Relaxed structures: Pt2GeSi

The amount of Sb in strained Pt2GeSi was varied, by putting it in place of one Si atom in cells of 32 and 16 atoms. In each cell the atoms and the lattice normal to the strained plane relaxed.

Pt2GeSi (Pmc21), under +1% of biaxial strain in the (001) plane (on the ordered crystal's own axes), relaxed in PBEsol (GPAW):
{"group": "Pmc2_1", "cell": {"a": 3.688, "b": 6.091, "c": 5.609}, "sites": [["Ge", "2a", 0, 0.3391, 0.1811], ["Pt", "2a", 0, 0.0507, 0.4974], ["Pt", "2b", 0.5, 0.4329, 0.5054], ["Si", "2b", 0.5, 0.1622, 0.816]]}

Sb substituting for Si in Pt2GeSi (Pmc21), under +1% of biaxial strain in the (001) plane (on the ordered crystal's own axes), 12.5% Sb, relaxed in PBEsol (GPAW):
32
Lattice="0 6.0999 5.7096 0 -6.0816 5.69 7.3765 0.0092 5.6998" pbc="T T T"
Pt 0.038 0.303 2.807
Si 1.844 0.961 4.674
Pt 1.844 -2.778 5.565
Pt 3.778 -0.27 5.617
Pt 0.027 5.789 5.717
Pt 1.844 3.434 5.76
Ge 0.016 -4.016 6.737
Ge 3.672 -4.016 6.737
Ge 3.713 2.062 6.756
Sb 1.844 -0.976 7.473
Si 5.556 -0.974 7.492
Si 1.844 5.097 7.497
Pt 3.65 -5.779 8.496
Pt 1.844 2.648 8.529
Pt 5.488 -3.406 8.563
Pt 3.842 0.382 8.618
Pt 5.577 2.685 8.573
Pt 1.844 -3.476 8.656
Ge 7.358 -2.052 9.55
Ge 3.706 4.038 9.56
Ge 3.704 -2.06 9.652
Ge 7.361 4.03 9.662
Si 1.844 1.002 10.323
Si 5.566 -5.032 10.355
Si 5.499 1.059 10.364
Pt 7.287 -0.261 11.317
Pt 5.538 -2.621 11.429
Pt 3.661 -0.293 11.407
Pt 5.527 3.47 11.438
Ge 7.352 2.071 12.456
Si 5.509 -0.965 13.192
Pt 7.223 0.391 14.318

Sb substituting for Si in Pt2GeSi (Pmc21), under +1% of biaxial strain in the (001) plane (on the ordered crystal's own axes), 25% Sb, relaxed in PBEsol (GPAW):
16
Lattice="-3.6882 -0.0085 -5.799 3.6882 -0.0085 -5.799 3.6882 -6.0907 -0.0096" pbc="T T T"
Pt 1.844 -3.429 -8.757
Pt 3.832 -5.734 -8.645
Ge 0.014 -2.075 -7.614
Ge 3.674 -2.075 -7.614
Si 1.844 -5.082 -6.985
Si 5.532 -5.107 -6.792
Pt 1.844 -2.816 -5.968
Pt -0.116 -0.289 -5.853
Pt 3.804 -0.289 -5.853
Pt -1.844 -2.695 -5.73
Ge 0.05 -4.05 -4.715
Ge 3.638 -4.05 -4.715
Si -1.844 -0.999 -3.994
Sb 1.844 -1.002 -4.021
Pt 3.544 -5.725 -2.846
Pt 1.844 -3.446 -2.76
